Relaxed structures: ZrTi3O8

Biaxial strain was applied to ZrTi3O8 in the (100) plane. Positive strain is tensile. Indices refer to the conventional cell of the ordered crystal (P2/m). On the tetragonal axes of the simpler crystal in which Ti and Zr aren't told apart, (100) is of the type {100}. The atoms and the rest of the lattice relaxed, so that the only stress is the imposed one.

ZrTi3O8 (P2/m), -3% biaxial strain in the (100) plane, relaxed in PBE (VASP):
{"group": "P2/m", "cell": {"a": 4.87, "b": 2.964, "c": 9.133, "beta": 90.06}, "sites": [["O", "2m", 0.1758, 0, 0.6564], ["O", "2m", 0.1823, 0, 0.1387], ["O", "2n", 0.3001, 0.5, 0.3875], ["O", "2n", 0.3211, 0.5, 0.8969], ["Ti", "1d", 0.5, 0, 0], ["Ti", "2n", 0.0008, 0.5, 0.7593], ["Zr", "1g", 0.5, 0, 0.5]]}

ZrTi3O8 (P2/m), -1.5% biaxial strain in the (100) plane, relaxed in PBE (VASP):
{"group": "P2/m", "cell": {"a": 4.786, "b": 3.01, "c": 9.275, "beta": 90.13}, "sites": [["O", "2m", 0.1814, 0, 0.6604], ["O", "2m", 0.1891, 0, 0.1427], ["O", "2n", 0.2951, 0.5, 0.3915], ["O", "2n", 0.3145, 0.5, 0.9008], ["Ti", "1d", 0.5, 0, 0], ["Ti", "2n", 0.0009, 0.5, 0.7593], ["Zr", "1g", 0.5, 0, 0.5]]}

ZrTi3O8 (P2/m), +1.5% biaxial strain in the (100) plane, relaxed in PBE (VASP):
{"group": "P2/m", "cell": {"a": 4.614, "b": 3.102, "c": 9.557, "beta": 90.25}, "sites": [["O", "2m", 0.1902, 0, 0.6666], ["O", "2m", 0.2012, 0, 0.1485], ["O", "2n", 0.2878, 0.5, 0.3974], ["O", "2n", 0.3026, 0.5, 0.9069], ["Ti", "1d", 0.5, 0, 0], ["Ti", "2n", 0.0012, 0.5, 0.7592], ["Zr", "1g", 0.5, 0, 0.5]]}

ZrTi3O8 (P2/m), +3% biaxial strain in the (100) plane, relaxed in PBE (VASP):
{"group": "P2/m", "cell": {"a": 4.532, "b": 3.147, "c": 9.698, "beta": 90.31}, "sites": [["O", "2m", 0.1923, 0, 0.6684], ["O", "2m", 0.205, 0, 0.1498], ["O", "2n", 0.2868, 0.5, 0.3989], ["O", "2n", 0.2989, 0.5, 0.9084], ["Ti", "1d", 0.5, 0, 0], ["Ti", "2n", 0.0017, 0.5, 0.7593], ["Zr", "1g", 0.5, 0, 0.5]]}

ZrTi3O8 (P2/m), +3% biaxial strain in the (100) plane, other dimensions held, relaxed in PBE (VASP):
{"group": "P2/m", "cell": {"a": 4.699, "b": 3.147, "c": 9.698, "beta": 90.2}, "sites": [["O", "2m", 0.1852, 0, 0.6665], ["O", "2m", 0.1992, 0, 0.1481], ["O", "2n", 0.293, 0.5, 0.3976], ["O", "2n", 0.3049, 0.5, 0.9066], ["Ti", "1d", 0.5, 0, 0], ["Ti", "2n", 0.0013, 0.5, 0.7593], ["Zr", "1g", 0.5, 0, 0.5]]}
